Computed properties of Mn14VCo (P4/mmm)

This crystal was derived from Mn14FeCo (Cmmm) by replacing Fe by V.

How was it computed?
We optimised the atoms and lattice with plane-wave PBEsol in VASP, keeping the symmetry. For comparison we relaxed it with the machine-learned potential MACE-MPA-0.

Computing times, on virtual CPUs of a shared Intel Xeon server
Method | k-points | One run
PBEsol (VASP) | 7×7×5 | not given
r2SCAN (VASP) | 7×7×5 | not given
MACE-MPA-0 | n/a | 1 s on 1 CPU
PBEsol+DMFT (w2dynamics) | 8×8×6 | 23 min on 16 CPUs
One run is the wall time to compute the 16-atom cell from scratch, at fixed geometry with those k-points, plus any analysis of its bands, orbitals and charges, which differs between methods. DMFT's k-points and times are for primitive cells, which can have fewer atoms, and one run covers its bands and all the iterations of its loop.

The properties listed below are for a state with no moment on Co or Mn. The formation energy's elemental references include antiferromagnetic fcc Mn. The density of states is a broadened average over interpolated bands, and can be 20% or more from the value at the Fermi level itself.

Where are the atoms?
data_Mn14VCo
_symmetry_space_group_name_H-M 'P4/mmm'
_symmetry_Int_Tables_number 123
_cell_length_a 4.929
_cell_length_b 4.929
_cell_length_c 6.9
_cell_angle_alpha 90
_cell_angle_beta 90
_cell_angle_gamma 90
loop_
_atom_site_label
_atom_site_fract_x
_atom_site_fract_y
_atom_site_fract_z
Mn1 0 0 0
Mn2 0.5 0.5 0
Mn3 0 0.5 0
Mn4 0 0.5 0.5
Mn5 0.2447 0.2447 0.2454
V1 0.5 0.5 0.5
Co1 0 0 0.5

What is known of its stability?
At 0 K, MACE-MPA-0 finds it unstable, with imaginary vibration at the zone centre (down to 35i cm⁻¹).

What does the calculation predict?
Property | Method and value
Formation energy (eV/atom) | PBEsol gives 0.010, MACE-MPA-0 gives −0.004
Volume per atom (Å³) | PBEsol gives 10.48, MACE-MPA-0 gives 11.37
Bulk modulus (GPa) | MACE-MPA-0 gives 116
Density of states within 0.4 eV of E_F (states/eV per atom) | PBEsol gives 1.43

It has no band gap in PBEsol, and the states at the Fermi level are mainly Mn d. Dynamical mean-field theory (PBEsol+DMFT in w2dynamics; U = 7.3 eV and J = 0.88 eV on Co d; U = 6 eV and J = 0.76 eV on Mn d; U = 4.9 eV and J = 0.64 eV on V d) describes the paramagnet at 600 K. Such results depend on U and J. The paramagnet is a Fermi liquid. It has a mass enhancement of 1.7 and no large unscreened d moment.